Relaxed structures: SnSi2O6

In SnSi2O6, every Si atom was replaced by C or Ge. Each began in the structure of SnSi2O6, and the atoms and the lattice relaxed within its symmetry.

SnSi2O6 (C222), unstable to distortion according to a learned potential, relaxed in PBE (VASP):
{"group": "C222", "cell": {"a": 5.239, "b": 9.622, "c": 5.913}, "sites": [["O", "4g", 0, 0.2318, 0], ["O", "8l", 0.2294, 0.3894, 0.3147], ["Si", "4k", 0.25, 0.25, 0.1591], ["Sn", "2c", 0, 0.5, 0.5]]}

SnC2O6 (C222), unstable to distortion according to a learned potential, relaxed in PBE (VASP):
{"group": "C222", "cell": {"a": 4.469, "b": 8.965, "c": 5.548}, "sites": [["C", "4k", 0.25, 0.25, 0.1441], ["O", "4g", 0, 0.208, 0], ["O", "8l", 0.2315, 0.3781, 0.2808], ["Sn", "2c", 0, 0.5, 0.5]]}
